Relaxed structures: B5N2P2As

The amount of Se in B5N2P2As was varied, by putting it in place of one P atom in cells of 50 and 20 atoms. In each cell the atoms and the lattice relaxed.

B5N2P2As (I-4m2), relaxed in r2SCAN+SOC:
{"group": "I-4m2", "cell": {"a": 3.008, "c": 21.316}, "sites": [["As", "2d", 0, 0.5, 0.75], ["B", "2a", 0, 0, 0], ["B", "4e", 0, 0, 0.1898], ["B", "4e", 0, 0, 0.3903], ["N", "4f", 0, 0.5, 0.15], ["P", "4f", 0, 0.5, 0.5544]]}

Se substituting for P in B5N2P2As (I-4m2), 10% Se, relaxed in r2SCAN:
50
Lattice="3.0172 6.0601 0 6.0392 -3.0324 0 1.511 -4.5463 -10.6233" pbc="T T T"
B 4.526 -4.548 -10.62
B 7.48 -4.548 -10.57
B 4.599 -1.517 -10.57
B 7.553 -1.517 -10.62
P 7.548 -0.002 -9.461
P 7.545 -6.077 -9.448
P 4.533 -3.046 -9.447
P 7.545 -3.019 -9.447
P 4.534 0.013 -9.448
B 3.02 -3.023 -8.281
B 6.039 -3.032 -8.274
B 3.019 -0.01 -8.281
B 6.044 0.004 -8.281
B 9.051 -0.009 -8.281
N 6.041 -4.548 -7.433
N 3.02 -1.516 -7.437
N 6.037 -1.517 -7.433
N 9.056 -1.52 -7.431
N 6.04 1.516 -7.431
B 7.541 -4.552 -6.592
B 4.528 -4.545 -6.59
B 4.538 -1.513 -6.592
B 7.55 -1.52 -6.59
B 4.528 1.514 -6.584
As 4.529 -3.025 -5.319
As 7.549 -3.04 -5.319
As 4.531 -0.002 -5.308
As 7.548 -0.002 -5.324
As 4.525 3.029 -5.308
B 6.039 -3.032 -4.045
B 3.016 -0.023 -4.039
B 6.047 0.003 -4.041
B 3.009 3.025 -4.041
B 6.04 3.05 -4.039
N 3.02 -1.516 -3.189
N 6.062 -1.52 -3.193
N 2.997 1.509 -3.192
N 6.059 1.519 -3.192
N 9.034 1.515 -3.193
B 7.549 -1.607 -2.407
B 7.547 1.602 -2.407
B 1.513 -1.521 -2.334
B 4.526 -1.511 -2.334
B 4.528 1.514 -2.328
P 1.508 -0.019 -1.159
P 4.512 0.001 -1.169
Se 7.548 -0.002 -1.166
P 4.544 3.027 -1.169
P 7.548 3.047 -1.159
B 6.039 -3.032 -0.002

Se substituting for P in B5N2P2As (I-4m2), 10% Se, relaxed in PBEsol:
50
Lattice="3.0016 6.0246 0 6.007 -3.0142 0 1.5027 -4.5194 -10.6033" pbc="T T T"
B 4.502 -4.521 -10.6
B 7.441 -4.521 -10.551
B 4.573 -1.508 -10.551
B 7.512 -1.507 -10.6
P 7.505 -6.041 -9.426
P 4.508 -3.028 -9.426
P 7.506 -3 -9.426
P 4.509 0.013 -9.426
P 7.508 -0.002 -9.439
B 3.004 -3.006 -8.25
B 3.003 -0.008 -8.25
B 6.012 0.003 -8.25
B 9.003 -0.007 -8.25
B 6.007 -3.014 -8.244
N 6.009 -4.521 -7.418
N 3.004 -1.507 -7.421
N 6.005 -1.507 -7.418
N 9.008 -1.511 -7.417
N 6.007 1.507 -7.417
B 4.505 -4.518 -6.592
B 7.503 -4.524 -6.593
B 4.511 -1.504 -6.593
B 7.509 -1.51 -6.592
B 4.504 1.505 -6.587
As 4.505 -3.009 -5.309
As 7.509 -3.02 -5.309
As 4.506 -0.001 -5.299
As 7.508 -0.002 -5.312
As 4.502 3.012 -5.299
B 6.007 -3.014 -4.024
B 3 -0.019 -4.018
B 6.013 0.003 -4.02
B 2.996 3.008 -4.02
B 6.008 3.03 -4.018
N 3.004 -1.507 -3.185
N 6.024 -1.509 -3.188
N 2.987 1.502 -3.187
N 6.022 1.509 -3.187
N 8.992 1.505 -3.188
B 7.509 -1.595 -2.411
B 7.507 1.591 -2.411
B 1.503 -1.512 -2.347
B 4.504 -1.502 -2.347
B 4.504 1.505 -2.341
P 1.5 -0.021 -1.159
P 4.488 0.001 -1.171
Se 7.508 -0.002 -1.166
P 4.521 3.009 -1.171
P 7.508 3.031 -1.159
B 0 0 -0.002

Se substituting for P in B5N2P2As (I-4m2), 10% Se, relaxed in r2SCAN+SOC:
50
Lattice="3.0178 6.0605 0 6.0399 -3.0323 0 1.511 -4.5464 -10.6248" pbc="T T T"
B 4.526 -4.548 -10.621
B 7.48 -4.548 -10.571
B 4.6 -1.517 -10.571
B 7.554 -1.517 -10.621
P 7.549 -0.002 -9.462
P 7.545 -6.077 -9.449
P 4.533 -3.046 -9.449
P 7.546 -3.019 -9.449
P 4.534 0.013 -9.449
B 3.02 -3.023 -8.282
B 6.04 -3.032 -8.276
B 3.02 -0.009 -8.282
B 6.045 0.004 -8.282
B 9.053 -0.008 -8.282
N 6.042 -4.548 -7.434
N 3.02 -1.516 -7.438
N 6.038 -1.516 -7.434
N 9.057 -1.52 -7.432
N 6.04 1.516 -7.432
B 7.542 -4.552 -6.593
B 4.529 -4.545 -6.591
B 4.538 -1.513 -6.593
B 7.551 -1.52 -6.591
B 4.529 1.514 -6.586
As 4.529 -3.025 -5.32
As 7.55 -3.039 -5.32
As 4.532 -0.002 -5.309
As 7.549 -0.002 -5.324
As 4.526 3.03 -5.309
B 6.04 -3.032 -4.046
B 3.016 -0.022 -4.04
B 6.048 0.003 -4.041
B 3.01 3.025 -4.041
B 6.041 3.05 -4.04
N 3.02 -1.516 -3.19
N 6.062 -1.52 -3.194
N 2.998 1.509 -3.192
N 6.06 1.519 -3.192
N 9.035 1.516 -3.194
B 7.55 -1.606 -2.407
B 7.548 1.602 -2.407
B 1.514 -1.521 -2.334
B 4.526 -1.511 -2.334
B 4.529 1.514 -2.328
P 1.509 -0.019 -1.159
P 4.513 0.001 -1.169
Se 7.549 -0.002 -1.166
P 4.545 3.027 -1.169
P 7.549 3.047 -1.159
B 6.04 -3.032 -0.002

Se substituting for P in B5N2P2As (I-4m2), 10% Se, relaxed in HSE06:
50
Lattice="3.0042 6.032 0 6.0039 -3.0138 0 1.4999 -4.5229 -10.5956" pbc="T T T"
B 4.498 -4.523 -10.593
B 7.51 -1.505 -10.593
B 7.439 -4.521 -10.547
B 4.569 -1.507 -10.547
P 7.499 -6.043 -9.423
P 4.506 -3.028 -9.423
P 7.502 -3 -9.423
P 4.508 0.015 -9.423
P 7.506 0.002 -9.436
B 3.001 -3.008 -8.248
B 6.004 -3.014 -8.242
B 3.002 -0.006 -8.248
B 6.011 0.006 -8.248
B 9.001 -0.001 -8.248
N 6.004 -4.522 -7.413
N 3.002 -1.507 -7.415
N 6.003 -1.505 -7.413
N 9.005 -1.507 -7.411
N 6.006 1.512 -7.411
B 4.501 -4.52 -6.581
B 7.499 -4.524 -6.582
B 4.509 -1.503 -6.582
B 7.507 -1.508 -6.581
B 4.504 1.509 -6.576
As 4.502 -3.009 -5.304
As 7.506 -3.019 -5.304
As 4.505 0.001 -5.294
As 7.506 0.002 -5.308
As 4.503 3.017 -5.294
B 6.004 -3.014 -4.024
B 3 -0.017 -4.017
B 6.012 0.004 -4.019
B 2.996 3.014 -4.019
B 6.008 3.036 -4.017
N 3.002 -1.507 -3.181
N 6.024 -1.508 -3.186
N 2.986 1.505 -3.184
N 6.022 1.514 -3.184
N 8.988 1.512 -3.186
B 7.506 -1.591 -2.406
B 7.506 1.595 -2.406
B 1.503 -1.512 -2.34
B 4.5 -1.501 -2.34
B 4.504 1.509 -2.335
P 1.5 -0.018 -1.159
P 4.487 0.004 -1.17
Se 7.506 0.002 -1.166
P 4.521 3.015 -1.17
P 7.508 3.037 -1.159
B 6.004 -3.014 -0.002

Se substituting for P in B5N2P2As (I-4m2), 25% Se, relaxed in r2SCAN:
20
Lattice="-3.0228 3.0463 0 -3.0244 -3.0478 0 1.5122 1.5239 10.684" pbc="T T T"
B -2.947 0 0.069
B -0.077 -0.001 0.069
P -3.024 -1.524 1.201
P -3.023 1.523 1.203
B -4.536 1.511 2.372
B -1.511 1.535 2.372
N -4.535 -0.001 3.22
N -1.512 0 3.218
B -3.019 -0.001 4.061
B -0.005 0 4.061
As -3.024 -1.524 5.329
As -3.023 1.523 5.336
B -1.518 -1.524 6.608
B -1.505 1.524 6.608
N -1.512 0 7.459
N -1.511 3.047 7.461
B -3.022 -0.098 8.25
B -0.001 0.098 8.25
Se -3.023 1.523 9.501
P 0 1.524 9.506

Se substituting for P in B5N2P2As (I-4m2), 25% Se, relaxed in PBEsol:
20
Lattice="-3.0035 3.0275 0 -3.0043 -3.0283 0 1.5022 1.5141 10.6774" pbc="T T T"
B -2.932 0 0.068
B -0.072 -0.001 0.068
P -3.004 -1.514 1.202
P -3.004 1.514 1.206
B -4.507 1.506 2.387
B -1.501 1.521 2.387
N -4.506 -0.001 3.221
N -1.502 0 3.216
B -3.003 -0.001 4.045
B -0.001 0 4.045
As -3.004 -1.514 5.325
As -3.004 1.514 5.333
B -1.51 -1.512 6.619
B -1.494 1.512 6.619
N -1.502 0 7.451
N -1.502 3.028 7.454
B -3.003 -0.099 8.229
B -0.001 0.098 8.229
Se -3.004 1.514 9.494
P 0 1.514 9.498

Se substituting for P in B5N2P2As (I-4m2), 25% Se, relaxed in r2SCAN+SOC:
20
Lattice="-3.023 3.0466 0 -3.0244 -3.048 0 1.5122 1.524 10.6862" pbc="T T T"
B -2.947 0 0.07
B -0.077 -0.001 0.07
P -3.024 -1.524 1.201
P -3.023 1.523 1.203
B -4.536 1.511 2.372
B -1.511 1.535 2.372
N -4.536 -0.001 3.221
N -1.512 0 3.218
B -3.019 -0.001 4.062
B -0.005 0 4.062
As -3.024 -1.524 5.331
As -3.023 1.523 5.337
B -1.518 -1.525 6.609
B -1.505 1.524 6.609
N -1.512 0 7.461
N -1.511 3.047 7.462
B -3.022 -0.098 8.252
B -0.001 0.098 8.252
Se -3.023 1.523 9.503
P 0 1.524 9.508

Se substituting for P in B5N2P2As (I-4m2), 25% Se, relaxed in HSE06:
20
Lattice="-3.0078 3.0235 0 -3.0074 -3.0231 0 1.5037 1.5115 10.675" pbc="T T T"
B -2.934 0 0.07
B -0.074 0 0.07
P -3.007 -1.511 1.206
P -3.008 1.512 1.206
B -4.511 1.501 2.383
B -1.505 1.523 2.383
N -4.511 0 3.22
N -1.504 0 3.216
B -3.003 0.001 4.045
B -0.005 -0.001 4.045
As -3.007 -1.511 5.324
As -3.008 1.512 5.327
B -4.514 1.508 6.608
B -1.501 1.516 6.608
N -1.504 0 7.451
N -1.504 3.023 7.451
B -3.007 -0.082 8.234
B -0.001 0.082 8.234
Se -3.008 1.512 9.499
P 0 1.512 9.496
